Relaxed structures: Sc2GaAlO6

In Sc2GaAlO6, every Ga atom was replaced by Y, In or Lu. Each began in the structure of Sc2GaAlO6, and the atoms and the lattice relaxed within its symmetry.

Sc2InAlO6 (P-6m2), held on the lattice of Sc2GaAlO6, relaxed in PBEsol (VASP):
{"group": "P-6m2", "cell": {"a": 3.257, "c": 11.619}, "sites": [["Al", "1a", 0, 0, 0], ["In", "1d", "1/3", "2/3", 0.5], ["O", "1e", "2/3", "1/3", 0], ["O", "1f", "2/3", "1/3", 0.5], ["O", "2g", 0, 0, 0.1544], ["O", "2h", "1/3", "2/3", 0.3166], ["Sc", "2i", "2/3", "1/3", 0.2338]]}
